Computed properties of CuAuInAlTe4 (I-4)

CuAuInAlTe4 was derived from Cu2InAlTe4 (I-42m) by replacing 50% of the Cu by Au in an ordered pattern.

How was it computed?
r2SCAN: meta-GGA DFT (our DFT code), gave the structure
HSE06: hybrid DFT (our DFT code), relaxed for itself
PBEsol: plane-wave DFT (our DFT code), relaxed for itself
r2SCAN+SOC: meta-GGA DFT (our DFT code), relaxed for itself

Computing times, on virtual CPUs of a shared AMD EPYC server
Method | k-points | One run
r2SCAN (our DFT code) | 6×6×6 | 93 s on 1 CPU
PBEsol (our DFT code) | 6×6×6 | 82 s on 1 CPU
HLE17 (VASP) | 6×6×6 | not given
r2SCAN+SOC (our DFT code) | 6×6×6 | 3 min on 2 CPUs
HSE06 (our DFT code) | 3×3×3 | 2 min on 1 CPU
Hartree-Fock (our DFT code) | 3×3×3 | 96 s on 2 CPUs
One run is the wall time to compute the 8-atom cell from scratch, at fixed geometry with those k-points, plus any analysis of its bands, orbitals and charges, which differs between methods. Semilocal runs correct the energies, forces and stresses of HSE06 (our DFT code) and Hartree-Fock (our DFT code) for a coarse k-mesh, and a single run's time leaves them out.

The HSE06 k-mesh is coarse, which can put its gap about 0.1 eV off.

Where are the atoms?
Tetragonal, I-4 (No. 82), with a = 6.227 Å, c = 12.440 Å
Al 2b (0, 0, 1/2)
Au 2d (1/2, 0, 1/4)
Cu 2c (0, 1/2, 1/4)
In 2a (0, 0, 0)
Te 8g (0.252, 0.274, 0.1313)

Al has 4 Te at 2.65 Å; In has 4 Te at 2.84 Å; Cu has 4 Te at 2.57 Å.

What does the calculation predict?
Property | r2SCAN | HSE06 | PBEsol | r2SCAN+SOC
Band gap (eV) | 0.31 | 0.80 | 0.00 | 0.15
Formation energy (eV/atom) | −0.354 | −0.414 | −0.223 | −0.343
Volume per atom (Å³) | 30.15 | 30.26 | 29.51 | 30.09
Bulk modulus (GPa) | 52 | n/a | 54 | n/a
Harmonic-mean electron mass (m_e) | 0.051 | 0.087 | n/a | n/a
Harmonic-mean hole mass (m_e) | 0.12 | 0.19 | n/a | n/a
Shear modulus (GPa) | 21 | n/a | 20 | n/a
Debye temperature from elasticity (K) | 195 | n/a | 189 | n/a

In r2SCAN the valence edge is mainly Te p; the conduction edge is mainly In s, Te s and Te p. Hartree-Fock typically makes a semiconductor's gap 5.9 eV too wide. Hartree-Fock in our DFT code disagrees on the band gap, giving 6.32 eV.

What is known of its stability?
At 0 K, PBEsol finds no imaginary vibration at the zone centre.